Relaxed structures from a DFT study of C on Te's site in As2Te3 (C2/m)

They can include metastable forms and reference structures, such as a clean host or a free molecule. Learned potentials proposed many of the starting structures, and made any amorphous part.

A periodic cell (As20CTe29, charge +4), relaxed in HSE06:
50
Lattice="-0.8559 0 9.9521 7.3066 -10.0542 0.0239 7.3066 10.0542 0.0239" pbc="T T T"
Te 5.324 2.1 0.329
Te 5.254 5.993 0.312
Te 5.471 -6.224 0.354
Te 5.501 -2.046 0.449
Te 12.754 -0.213 0.435
As 10.135 -3.796 1.427
As 2.502 1.887 1.408
As 10.278 3.638 1.376
As 10.161 -0.121 1.474
As 3.138 -2.002 1.658
Te 7.457 -0.011 2.562
Te 7.492 -8.3 2.737
Te 7.624 4.054 2.85
Te 7.505 -3.987 2.978
Te 7.61 7.746 2.962
Te 10.925 -2.013 3.364
Te 10.875 1.904 3.363
Te 3.697 4.022 3.372
Te 3.969 -4.194 3.474
Te 3.629 -0.135 3.47
As 8.377 1.919 4.179
As 8.441 -1.89 4.26
As 1.102 -0.164 4.264
As 8.757 5.938 4.493
As 8.674 -5.739 4.661
As 5.017 -2.544 5.271
As 4.935 2.84 5.4
As 4.829 6.09 5.66
As 5.595 -6.37 5.844
As 12.781 -0.085 5.83
C 5.466 4.479 6.389
Te 9.456 -4.04 6.527
Te 2.802 -2.198 6.544
Te 10.294 -0.02 6.472
Te 2.708 1.993 6.531
Te 10.361 3.788 6.575
Te 6.177 -4.174 7.157
Te 6.193 7.818 7.178
Te 6.498 -8.275 7.478
Te 6.948 3.844 7.641
As 3.447 -4.232 8.267
As 3.286 3.808 8.609
As 10.954 -1.975 8.651
As 11.151 1.832 8.702
As 3.767 -0.005 8.832
Te 8.106 5.778 9.267
Te 8.346 -2.028 9.598
Te 8.541 1.812 9.607
Te 8.172 -6.196 9.726
Te 1.267 -0.255 9.652

A periodic cell (As20CTe29, charge +2), relaxed in HSE06:
50
Lattice="-0.8559 0 9.9521 7.3066 -10.0542 0.0239 7.3066 10.0542 0.0239" pbc="T T T"
Te 5.532 -2.185 0.15
Te 5.46 6.103 0.283
Te 5.202 -6.062 0.357
Te 12.683 0.034 0.389
Te 5.906 2.281 0.758
As 2.959 -1.942 1.139
As 10.223 -3.923 1.26
As 10.113 0.072 1.374
As 3.214 1.998 1.534
As 10.044 4.066 1.536
Te 7.747 -8.004 2.627
Te 7.503 -0.209 2.669
Te 7.273 3.812 2.778
Te 7.506 8.141 2.777
Te 7.656 -4.161 2.861
Te 3.686 -4.076 3.241
Te 3.788 -0.114 3.256
Te 10.839 2.005 3.36
Te 11.074 -2.051 3.487
Te 3.835 4.003 3.525
As 1.329 0.003 4.139
As 8.356 1.82 4.166
As 8.571 -6.149 4.345
As 8.605 -2.076 4.267
As 8.669 6.363 4.363
As 5.185 2.526 5.294
As 5.146 6.309 5.601
As 5.204 -6.002 5.722
As 12.563 0.106 5.699
Te 2.432 -2.258 6.302
Te 2.982 1.813 6.545
As 5.042 -1.764 6.565
Te 10.128 0.009 6.599
Te 10.033 3.912 6.589
Te 10.064 -4.043 6.677
Te 6.297 4.226 6.934
Te 6.209 -7.982 7.21
Te 6.216 8.177 7.171
Te 6.153 -4.097 7.33
C 4.612 -1.151 8.305
As 3.339 -4.343 8.503
As 3.678 4.295 8.485
As 10.956 -1.831 8.579
As 3.981 0.56 8.637
As 10.825 1.963 8.573
Te 1.473 0.131 9.483
Te 8.532 -6 9.646
Te 8.403 -2.016 9.634
Te 8.302 1.821 9.558
Te 8.242 5.979 9.613

A periodic cell (As20CTe29, charge +1, net moment 1 μB), relaxed in HSE06:
50
Lattice="-0.8559 0 9.9521 7.3066 -10.0542 0.0239 7.3066 10.0542 0.0239" pbc="T T T"
Te 5.651 -2.291 0.262
Te 5.399 6.094 0.348
Te 5.272 -6.132 0.411
Te 12.697 0.028 0.466
Te 5.702 2.136 0.461
As 3.043 -1.983 1.206
As 9.989 -3.861 1.315
As 10.118 0.075 1.424
As 3.15 1.95 1.432
As 10.031 4.051 1.561
Te 7.482 -4.032 2.543
Te 7.414 -0.061 2.474
Te 7.385 4.037 2.744
Te 7.671 8.089 2.736
Te 7.732 -8.079 2.761
Te 3.864 -0.096 3.244
Te 3.75 -4.066 3.256
Te 10.73 2.007 3.439
Te 10.776 -2.008 3.468
Te 3.891 4.032 3.472
As 8.265 -2.022 4.068
As 8.201 1.943 4.089
As 1.424 -0.027 4.201
As 8.686 -6.258 4.431
As 8.746 6.343 4.418
As 4.865 2.439 5.335
As 5.21 6.217 5.695
As 5.295 -6.023 5.751
As 12.725 0.033 5.765
Te 2.41 2.203 6.315
Te 2.55 -2.205 6.418
Te 10.268 -0.003 6.58
Te 10.114 3.918 6.602
Te 10.088 -3.928 6.694
As 5.185 -1.798 6.707
Te 6.188 4.109 6.917
Te 6.336 -7.998 7.222
Te 6.349 8.091 7.246
Te 6.267 -4.168 7.396
As 4.074 0.575 8.379
C 4.751 -1.18 8.473
As 3.439 -4.402 8.586
As 11.004 -1.89 8.63
As 10.856 1.899 8.608
As 3.565 4.344 8.56
Te 1.66 0.098 9.376
Te 8.342 1.89 9.544
Te 8.437 -1.943 9.56
Te 8.309 5.949 9.628
Te 8.418 -6.007 9.677

A periodic cell (As20CTe29), relaxed in HSE06:
50
Lattice="-0.8559 0 9.9521 7.3066 -10.0542 0.0239 7.3066 10.0542 0.0239" pbc="T T T"
Te 5.668 -2.225 0.202
Te 5.28 -6.135 0.419
Te 5.371 6.097 0.356
Te 12.69 0.026 0.474
Te 5.709 2.12 0.456
As 3.046 -1.967 1.081
As 9.938 -3.853 1.345
As 10.113 0.095 1.437
As 3.168 1.883 1.413
As 10.032 4.075 1.572
Te 7.421 -0.041 2.54
Te 7.457 -4.015 2.589
Te 7.363 4.016 2.72
Te 7.717 -8.114 2.773
Te 7.566 8.077 2.798
Te 3.86 -0.091 3.238
Te 3.733 -4.043 3.253
Te 10.751 2.023 3.445
Te 10.794 -2.011 3.47
Te 3.874 4.009 3.487
As 8.288 -2.011 4.101
As 8.217 1.963 4.115
As 1.411 -0.068 4.194
As 8.719 6.34 4.425
As 8.671 -6.293 4.451
As 4.86 2.391 5.349
As 5.182 6.209 5.718
As 5.31 -6.03 5.757
As 12.702 0.023 5.793
Te 2.403 2.177 6.33
Te 2.568 -2.232 6.367
As 5.183 -1.783 6.618
Te 10.246 -0.007 6.584
Te 10.144 3.922 6.621
Te 10.063 -3.939 6.719
Te 6.163 4.093 6.93
Te 6.33 -8.014 7.258
Te 6.318 8.088 7.277
Te 6.265 -4.145 7.382
As 4.21 0.578 8.292
C 4.912 -1.121 8.393
As 3.517 -4.353 8.605
As 10.972 -1.897 8.643
As 10.847 1.924 8.603
As 3.531 4.337 8.59
Te 1.71 0.089 9.325
Te 8.333 1.887 9.523
Te 8.405 -1.93 9.583
Te 8.351 5.976 9.606
Te 8.389 -6.007 9.676

A periodic cell (As20CTe29, charge -1, net moment 1 μB), relaxed in HSE06:
50
Lattice="-0.8559 0 9.9521 7.3066 -10.0542 0.0239 7.3066 10.0542 0.0239" pbc="T T T"
Te 5.685 -2.097 0.074
Te 5.305 -6.09 0.39
Te 5.364 6.087 0.398
Te 12.687 0.028 0.476
Te 5.729 2.174 0.474
As 3.046 -1.9 1.024
As 10.099 0.067 1.404
As 3.155 1.908 1.392
As 9.972 -3.938 1.496
As 10.078 4.092 1.572
Te 7.397 0.003 2.538
Te 7.413 -3.952 2.599
Te 7.383 4.06 2.725
Te 7.695 -8.126 2.767
Te 7.598 8.036 2.784
Te 3.861 -0.072 3.226
Te 3.773 -4.064 3.286
Te 10.768 2.012 3.429
Te 10.764 -1.996 3.508
Te 3.864 3.966 3.476
As 8.253 -1.962 4.112
As 8.241 1.995 4.104
As 1.414 -0.082 4.16
As 8.717 -6.322 4.426
As 8.741 6.29 4.42
As 4.87 2.163 5.637
As 5.262 -6.062 5.718
As 5.204 6.118 5.727
As 12.723 -0.013 5.833
Te 2.575 -2.203 6.361
Te 2.349 2.175 6.371
As 5.176 -1.72 6.48
Te 10.26 -0.01 6.578
Te 10.11 3.91 6.63
Te 10.09 -3.956 6.723
Te 6.139 4.026 7.039
Te 6.296 -8.014 7.275
Te 6.246 -4.131 7.26
Te 6.342 8.022 7.283
C 4.935 -1.01 8.236
As 4.268 0.699 8.196
As 3.533 -4.311 8.555
As 10.84 1.925 8.596
As 3.515 4.324 8.639
As 10.963 -1.94 8.675
Te 1.583 0.091 9.383
Te 8.322 1.879 9.514
Te 8.433 -2.002 9.631
Te 8.374 6.003 9.593
Te 8.358 -5.99 9.702

A periodic cell (As20CTe29, charge -2), relaxed in HSE06:
50
Lattice="-0.8559 0 9.9521 7.3066 -10.0542 0.0239 7.3066 10.0542 0.0239" pbc="T T T"
Te 5.429 -1.986 0.258
Te 5.427 1.982 0.258
Te 5.401 -6.027 0.39
Te 5.4 6.024 0.39
Te 12.652 0 0.46
As 2.878 -1.928 1.241
As 2.874 1.92 1.241
As 10.12 0 1.345
As 10.255 -4.085 1.493
As 10.255 4.086 1.489
Te 7.371 0 2.578
Te 7.496 -8.014 2.749
Te 7.495 8.011 2.745
Te 7.459 -4.092 2.753
Te 7.459 4.089 2.751
Te 3.706 -4.068 3.4
Te 10.844 -1.988 3.42
Te 3.655 -0.002 3.382
Te 10.843 1.985 3.42
Te 3.705 4.063 3.402
As 8.373 -1.986 4.123
As 1.195 -0.004 4.146
As 8.374 1.983 4.123
As 8.544 -6.052 4.242
As 8.544 6.048 4.237
As 5.324 -5.956 5.856
As 12.67 -0.002 5.903
As 5.316 5.951 5.852
As 5.356 -1.522 5.986
As 5.354 1.525 5.983
Te 2.828 -2.088 6.54
Te 2.825 2.085 6.541
Te 10.157 -4.001 6.668
Te 10.223 -0.001 6.658
Te 10.163 3.998 6.667
C 5.399 0.002 7.112
Te 6.31 -7.999 7.341
Te 6.281 -3.947 7.312
Te 6.279 3.944 7.308
Te 6.307 7.991 7.338
As 3.891 0.001 8.348
As 3.612 -3.966 8.477
As 3.607 3.964 8.479
As 10.904 -2.034 8.644
As 10.903 2.032 8.644
Te 8.402 -6.082 9.631
Te 8.37 -2.021 9.607
Te 8.368 2.017 9.604
Te 8.404 6.079 9.628
Te 0.97 -0.004 9.668

A periodic cell (As20CTe29, charge +3, net moment 1 μB), relaxed in HSE06:
50
Lattice="-0.8559 0 9.9521 7.3066 -10.0542 0.0239 7.3066 10.0542 0.0239" pbc="T T T"
Te 5.457 -6.191 0.311
Te 5.287 2.009 0.339
Te 5.265 5.946 0.342
Te 5.491 -2.061 0.367
Te 12.746 -0.169 0.41
As 10.104 -3.834 1.344
As 10.224 3.765 1.345
As 10.152 -0.06 1.492
As 2.587 1.881 1.465
As 3.046 -2.064 1.584
Te 7.54 0.011 2.655
Te 7.543 -8.257 2.837
Te 7.49 -4.012 2.917
Te 7.693 4.038 2.856
Te 7.731 7.849 2.934
Te 10.947 -2.036 3.29
Te 3.654 4.016 3.281
Te 3.741 -0.038 3.415
Te 10.998 1.855 3.382
Te 3.947 -4.18 3.476
As 8.523 1.93 4.222
As 8.522 -2.02 4.3
As 1.291 -0.09 4.34
As 8.606 -5.877 4.511
As 8.759 5.971 4.479
As 4.967 -2.553 5.331
As 4.891 2.772 5.316
As 4.815 6.049 5.557
As 5.415 -6.368 5.807
As 12.768 -0.191 5.842
C 5.375 4.395 6.296
Te 9.503 -4.067 6.429
Te 2.657 2.03 6.488
Te 2.736 -2.205 6.567
Te 10.286 -0.112 6.568
Te 10.225 3.838 6.651
Te 6.239 -4.211 7.06
Te 6.195 7.672 7.172
Te 6.399 -8.275 7.403
Te 6.763 4.034 7.712
As 3.562 -4.211 8.515
As 11.027 1.854 8.636
As 10.93 -1.955 8.654
As 3.351 3.815 8.672
As 3.658 -0.085 8.77
Te 8.358 -1.983 9.561
Te 8.442 1.893 9.607
Te 8.219 -6.187 9.698
Te 1.181 -0.245 9.671
Te 8.44 5.954 9.739

A periodic cell (As20CTe29, charge +2), relaxed in HSE06:
50
Lattice="-0.8559 0 9.9521 7.3066 -10.0542 0.0239 7.3066 10.0542 0.0239" pbc="T T T"
Te 5.464 -6.148 0.345
Te 5.481 -2.018 0.333
Te 5.234 2.053 0.26
Te 5.263 5.949 0.339
Te 12.761 -0.174 0.438
As 10.099 -3.872 1.311
As 10.233 3.779 1.362
As 3.026 -2.125 1.491
As 2.712 1.914 1.474
As 10.198 -0.08 1.556
Te 7.544 0.009 2.664
Te 7.672 4.018 2.832
Te 7.595 -8.191 2.878
Te 7.468 -4.062 2.89
Te 7.709 7.886 2.901
Te 3.608 4.025 3.271
Te 10.946 -2.043 3.357
Te 3.798 -0.007 3.355
Te 11.01 1.883 3.444
Te 3.908 -4.169 3.491
As 8.52 1.927 4.226
As 8.504 -2.084 4.3
As 1.372 -0.108 4.321
As 8.528 -6.012 4.434
As 8.699 5.989 4.455
As 4.899 -2.502 5.333
As 4.855 2.762 5.337
As 4.831 6.061 5.621
As 5.425 -6.347 5.837
As 12.811 -0.187 5.904
C 5.358 4.37 6.29
Te 9.56 -4.025 6.459
Te 2.578 2.042 6.517
Te 2.648 -2.205 6.558
Te 10.331 -0.076 6.601
Te 10.227 3.844 6.682
Te 6.222 -4.156 7.035
Te 6.234 7.679 7.249
Te 6.444 -8.241 7.438
Te 6.741 3.716 7.604
As 3.295 3.872 8.544
As 3.581 -4.214 8.555
As 11.053 1.834 8.648
As 10.954 -1.986 8.666
As 3.618 -0.058 8.711
Te 8.381 -1.959 9.586
Te 8.501 1.872 9.636
Te 8.231 -6.108 9.675
Te 1.161 -0.213 9.661
Te 8.459 5.932 9.742

A periodic cell (As20CTe29, charge +4), relaxed in DD-RSH-CAM:
50
Lattice="-0.8559 0 9.9521 7.3066 -10.0542 0.0239 7.3066 10.0542 0.0239" pbc="T T T"
Te 5.437 -6.168 0.338
Te 5.466 -2.074 0.321
Te 5.289 1.96 0.268
Te 5.297 5.98 0.326
Te 12.713 -0.183 0.394
As 10.187 3.75 1.348
As 10.099 -3.849 1.371
As 2.659 1.869 1.406
As 10.154 -0.079 1.522
As 3.04 -2.069 1.598
Te 7.506 -0.038 2.694
Te 7.586 -8.179 2.84
Te 7.628 4.026 2.828
Te 7.507 -4.066 2.867
Te 7.687 7.867 2.902
Te 10.936 -2.024 3.341
Te 3.759 4.001 3.296
Te 3.732 -0.056 3.418
Te 10.954 1.891 3.409
Te 3.899 -4.17 3.484
As 8.464 1.934 4.248
As 8.489 -2.065 4.316
As 1.265 -0.08 4.347
As 8.613 -5.981 4.424
As 8.682 5.971 4.461
As 4.904 -2.49 5.329
As 4.959 2.749 5.364
As 4.845 5.996 5.593
As 5.5 -6.327 5.828
As 12.843 -0.153 5.853
C 5.457 4.361 6.355
Te 9.556 -4.128 6.463
Te 10.335 -0.06 6.533
Te 2.666 2.019 6.487
Te 2.646 -2.222 6.574
Te 10.277 3.852 6.598
Te 6.218 -4.137 7.101
Te 6.216 7.697 7.203
Te 6.44 -8.234 7.468
Te 6.884 4.057 7.771
As 3.591 -4.208 8.529
As 10.899 -1.985 8.607
As 11.022 1.853 8.606
As 3.567 -0.108 8.661
As 3.393 3.896 8.664
Te 8.336 -1.999 9.593
Te 8.417 1.858 9.601
Te 8.25 -6.146 9.703
Te 1.119 -0.235 9.67
Te 8.363 5.971 9.696

A periodic cell (As20CTe29, charge +2), relaxed in DD-RSH-CAM:
50
Lattice="-0.8559 0 9.9521 7.3066 -10.0542 0.0239 7.3066 10.0542 0.0239" pbc="T T T"
Te 5.547 -2.191 0.154
Te 5.469 6.093 0.288
Te 5.218 -6.058 0.363
Te 12.693 0.035 0.401
Te 5.903 2.284 0.752
As 2.945 -1.952 1.156
As 10.209 -3.935 1.267
As 10.101 0.067 1.378
As 3.184 2.003 1.534
As 10.033 4.052 1.527
Te 7.739 -8.003 2.632
Te 7.488 -0.199 2.664
Te 7.281 3.846 2.788
Te 7.504 8.13 2.752
Te 7.643 -4.151 2.864
Te 3.693 -4.072 3.25
Te 3.797 -0.119 3.261
Te 10.85 2.006 3.37
Te 11.092 -2.046 3.486
Te 3.845 4.015 3.517
As 1.328 -0.014 4.153
As 8.357 1.828 4.182
As 8.608 -2.066 4.277
As 8.571 -6.139 4.359
As 8.657 6.346 4.369
As 5.202 2.513 5.287
As 5.139 6.302 5.589
As 5.206 -5.995 5.7
As 12.565 0.102 5.684
Te 2.432 -2.242 6.308
Te 2.975 1.823 6.539
As 5.054 -1.747 6.565
Te 10.121 0.01 6.589
Te 10.028 3.913 6.573
Te 10.05 -4.041 6.679
Te 6.298 4.211 6.956
Te 6.214 -7.981 7.208
Te 6.224 8.168 7.174
Te 6.161 -4.091 7.335
C 4.623 -1.143 8.311
As 3.352 -4.333 8.496
As 3.69 4.27 8.479
As 10.969 -1.848 8.578
As 3.978 0.562 8.645
As 10.847 1.967 8.562
Te 1.455 0.129 9.48
Te 8.51 -6.009 9.635
Te 8.39 -2.013 9.625
Te 8.297 1.835 9.552
Te 8.233 5.972 9.602

A periodic cell (As20CTe29, charge +1, net moment 1 μB), relaxed in DD-RSH-CAM:
50
Lattice="-0.8559 0 9.9521 7.3066 -10.0542 0.0239 7.3066 10.0542 0.0239" pbc="T T T"
Te 5.666 -2.295 0.264
Te 5.286 -6.129 0.413
Te 5.405 6.088 0.359
Te 12.712 0.031 0.477
Te 5.721 2.158 0.469
As 3.027 -1.993 1.213
As 9.987 -3.872 1.313
As 10.112 0.071 1.426
As 3.136 1.955 1.439
As 10.024 4.038 1.551
Te 7.462 -4.051 2.55
Te 7.398 -0.059 2.468
Te 7.372 4.048 2.735
Te 7.663 8.09 2.725
Te 7.734 -8.071 2.751
Te 3.876 -0.098 3.249
Te 3.749 -4.063 3.265
Te 10.776 -2.01 3.475
Te 10.728 2.008 3.457
Te 3.892 4.043 3.474
As 8.253 -2.025 4.077
As 8.187 1.947 4.102
As 1.427 -0.026 4.222
As 8.67 -6.238 4.438
As 8.727 6.335 4.425
As 4.868 2.41 5.337
As 5.302 -6.013 5.727
As 5.211 6.198 5.683
As 12.74 0.028 5.758
Te 2.399 2.193 6.328
Te 2.533 -2.193 6.423
Te 10.27 -0.006 6.566
Te 10.114 3.918 6.587
Te 10.082 -3.928 6.692
As 5.192 -1.776 6.702
Te 6.189 4.089 6.94
Te 6.34 -7.991 7.227
Te 6.359 8.08 7.254
Te 6.27 -4.161 7.402
As 4.088 0.585 8.376
C 4.768 -1.166 8.476
As 3.455 -4.383 8.581
As 11.018 -1.895 8.621
As 10.872 1.907 8.596
As 3.583 4.321 8.553
Te 1.656 0.096 9.367
Te 8.432 -1.935 9.548
Te 8.335 1.896 9.533
Te 8.298 5.944 9.619
Te 8.404 -6.014 9.663

A periodic cell (As20CTe29), relaxed in DD-RSH-CAM:
50
Lattice="-0.8559 0 9.9521 7.3066 -10.0542 0.0239 7.3066 10.0542 0.0239" pbc="T T T"
Te 5.688 -2.232 0.226
Te 5.293 -6.128 0.415
Te 5.374 6.086 0.374
Te 12.703 0.028 0.48
Te 5.715 2.147 0.47
As 3.035 -1.974 1.107
As 9.953 -3.872 1.34
As 10.112 0.086 1.435
As 3.134 1.907 1.418
As 10.028 4.062 1.549
Te 7.416 -0.039 2.533
Te 7.441 -4.023 2.59
Te 7.352 4.027 2.713
Te 7.703 -8.097 2.766
Te 7.566 8.084 2.778
Te 3.868 -0.095 3.246
Te 3.731 -4.052 3.258
Te 10.793 -2.016 3.463
Te 10.747 2.02 3.455
Te 3.881 4.016 3.487
As 8.281 -2.016 4.112
As 8.213 1.97 4.126
As 1.41 -0.057 4.209
As 8.653 -6.266 4.445
As 8.694 6.32 4.413
As 4.834 2.366 5.35
As 5.33 -6.019 5.741
As 5.192 6.182 5.706
As 12.717 0.017 5.788
Te 2.371 2.174 6.341
Te 2.571 -2.221 6.362
As 5.197 -1.76 6.633
Te 10.245 -0.011 6.569
Te 10.155 3.931 6.598
Te 10.06 -3.94 6.706
Te 6.163 4.064 6.948
Te 6.33 -8.009 7.264
Te 6.321 8.069 7.286
Te 6.289 -4.137 7.391
As 4.218 0.582 8.303
C 4.936 -1.109 8.416
As 3.536 -4.328 8.591
As 10.976 -1.905 8.632
As 10.857 1.939 8.585
As 3.55 4.305 8.586
Te 1.712 0.093 9.321
Te 8.321 1.898 9.53
Te 8.391 -1.933 9.588
Te 8.344 5.973 9.588
Te 8.368 -6.016 9.666

A periodic cell (As20CTe29, charge -1, net moment 1 μB), relaxed in DD-RSH-CAM:
50
Lattice="-0.8559 0 9.9521 7.3066 -10.0542 0.0239 7.3066 10.0542 0.0239" pbc="T T T"
Te 5.698 -2.111 0.092
Te 5.311 -6.086 0.385
Te 5.369 6.082 0.41
Te 12.698 0.029 0.491
Te 5.733 2.193 0.496
As 3.029 -1.914 1.053
As 10.094 0.061 1.403
As 3.12 1.929 1.395
As 9.986 -3.953 1.487
As 10.067 4.082 1.547
Te 7.398 0.004 2.529
Te 7.401 -3.964 2.598
Te 7.377 4.066 2.725
Te 7.684 -8.112 2.761
Te 7.598 8.037 2.767
Te 3.863 -0.07 3.232
Te 3.774 -4.074 3.289
Te 10.757 2.012 3.434
Te 10.759 -2.006 3.496
Te 3.86 3.973 3.485
As 8.243 -1.97 4.125
As 8.229 1.998 4.126
As 1.409 -0.074 4.183
As 8.691 -6.292 4.428
As 8.725 6.272 4.415
As 4.859 2.141 5.631
As 5.279 -6.054 5.692
As 5.217 6.102 5.717
As 12.752 -0.019 5.832
Te 2.583 -2.197 6.347
Te 2.328 2.176 6.374
As 5.19 -1.695 6.494
Te 10.271 -0.018 6.564
Te 10.122 3.922 6.609
Te 10.091 -3.961 6.709
Te 6.141 4.006 7.053
Te 6.294 -8.005 7.283
Te 6.268 -4.131 7.267
Te 6.346 8.006 7.3
As 4.278 0.707 8.207
C 4.958 -0.999 8.259
As 3.549 -4.283 8.537
As 10.85 1.941 8.584
As 3.535 4.297 8.638
As 10.968 -1.944 8.661
Te 1.597 0.091 9.374
Te 8.31 1.902 9.522
Te 8.415 -2.004 9.631
Te 8.359 5.997 9.574
Te 8.338 -5.997 9.688

A periodic cell (As20CTe29, charge -2), relaxed in DD-RSH-CAM:
50
Lattice="-0.8559 0 9.9521 7.3066 -10.0542 0.0239 7.3066 10.0542 0.0239" pbc="T T T"
Te 5.437 -1.991 0.28
Te 5.434 1.991 0.281
Te 5.408 -6.004 0.393
Te 5.408 6.002 0.391
Te 12.687 0 0.457
As 2.861 -1.933 1.259
As 2.857 1.925 1.259
As 10.128 0 1.364
As 10.23 -4.079 1.481
As 10.228 4.079 1.479
Te 7.375 0 2.574
Te 7.481 -8.008 2.742
Te 7.482 8.006 2.738
Te 7.457 -4.098 2.756
Te 7.456 4.095 2.755
Te 3.721 -4.056 3.403
Te 10.851 -1.992 3.43
Te 3.633 -0.003 3.369
Te 10.851 1.989 3.43
Te 3.722 4.05 3.405
As 8.365 -1.986 4.131
As 1.166 -0.004 4.148
As 8.365 1.983 4.132
As 8.556 -6.07 4.266
As 8.555 6.065 4.262
As 5.337 -5.932 5.832
As 5.329 5.927 5.826
As 12.658 -0.001 5.885
As 5.367 -1.52 5.989
As 5.363 1.52 5.986
Te 2.815 -2.076 6.531
Te 2.81 2.073 6.533
Te 10.161 -4.008 6.647
Te 10.168 4.007 6.645
Te 10.21 -0.001 6.667
C 5.439 0.002 7.133
Te 6.299 -7.993 7.333
Te 6.289 -3.925 7.324
Te 6.284 3.921 7.318
Te 6.297 7.985 7.328
As 3.905 0.002 8.358
As 3.613 -3.971 8.481
As 3.608 3.968 8.483
As 10.922 -2.037 8.636
As 10.921 2.036 8.636
Te 8.384 -6.067 9.614
Te 8.359 -2.023 9.612
Te 0.978 -0.004 9.629
Te 8.358 2.019 9.609
Te 8.386 6.061 9.612

A periodic cell (As20CTe29, charge +3, net moment 1 μB), relaxed in DD-RSH-CAM:
50
Lattice="-0.8559 0 9.9521 7.3066 -10.0542 0.0239 7.3066 10.0542 0.0239" pbc="T T T"
Te 5.486 -2.047 0.323
Te 5.261 1.998 0.266
Te 5.286 5.947 0.334
Te 5.462 -6.159 0.355
Te 12.752 -0.172 0.423
As 10.097 -3.856 1.345
As 2.676 1.885 1.429
As 10.204 3.77 1.362
As 10.177 -0.074 1.526
As 3.04 -2.098 1.555
Te 7.521 -0.017 2.677
Te 7.648 4.015 2.83
Te 7.579 -8.194 2.859
Te 7.489 -4.053 2.866
Te 7.707 7.874 2.9
Te 10.948 -2.039 3.343
Te 3.685 4.009 3.285
Te 3.782 -0.041 3.388
Te 10.983 1.881 3.438
Te 3.905 -4.17 3.49
As 8.487 1.927 4.249
As 8.502 -2.071 4.312
As 1.328 -0.086 4.345
As 8.563 -5.991 4.423
As 8.69 5.979 4.465
As 4.892 -2.477 5.333
As 4.895 2.733 5.343
As 4.811 6.013 5.576
As 5.483 -6.322 5.835
As 12.845 -0.173 5.871
C 5.394 4.352 6.3
Te 9.53 -4.078 6.467
Te 2.594 2.02 6.501
Te 2.627 -2.219 6.575
Te 10.343 -0.073 6.569
Te 10.266 3.85 6.634
Te 6.227 -4.127 7.085
Te 6.221 7.655 7.203
Te 6.456 -8.236 7.462
Te 6.817 3.956 7.688
As 3.601 -4.204 8.56
As 10.933 -1.985 8.632
As 11.044 1.854 8.627
As 3.354 3.899 8.614
As 3.574 -0.082 8.67
Te 8.354 -1.974 9.581
Te 8.452 1.87 9.611
Te 8.236 -6.131 9.692
Te 1.124 -0.235 9.662
Te 8.418 5.948 9.738

A periodic cell (As20CTe29, charge +2), relaxed in DD-RSH-CAM:
50
Lattice="-0.8559 0 9.9521 7.3066 -10.0542 0.0239 7.3066 10.0542 0.0239" pbc="T T T"
Te 5.492 -2.023 0.32
Te 5.234 2.052 0.252
Te 5.276 5.929 0.341
Te 5.477 -6.141 0.368
Te 12.774 -0.163 0.446
As 10.085 -3.886 1.319
As 10.212 3.793 1.373
As 3.026 -2.132 1.497
As 2.705 1.914 1.466
As 10.196 -0.087 1.551
Te 7.526 0.003 2.654
Te 7.65 4.008 2.828
Te 7.579 -8.195 2.881
Te 7.47 -4.057 2.872
Te 7.713 7.884 2.898
Te 3.632 4.023 3.279
Te 10.949 -2.057 3.362
Te 3.819 -0.019 3.354
Te 3.908 -4.168 3.488
Te 10.995 1.889 3.454
As 8.495 1.922 4.24
As 8.499 -2.083 4.307
As 1.38 -0.103 4.335
As 8.534 -6.018 4.429
As 8.696 5.988 4.468
As 4.886 -2.462 5.325
As 4.878 2.736 5.349
As 4.823 6.035 5.611
As 5.458 -6.318 5.838
As 12.851 -0.181 5.891
C 5.372 4.353 6.292
Te 9.534 -4.015 6.476
Te 2.555 2.032 6.499
Te 2.608 -2.208 6.551
Te 10.358 -0.077 6.592
Te 10.246 3.848 6.662
Te 6.224 -4.115 7.064
Te 6.238 7.66 7.244
Te 6.469 -8.225 7.458
Te 6.767 3.702 7.616
As 3.303 3.899 8.533
As 3.598 -4.206 8.565
As 11.069 1.849 8.644
As 10.959 -1.996 8.664
As 3.585 -0.05 8.692
Te 8.368 -1.958 9.577
Te 8.493 1.866 9.632
Te 8.22 -6.103 9.671
Te 1.129 -0.217 9.657
Te 8.438 5.928 9.731
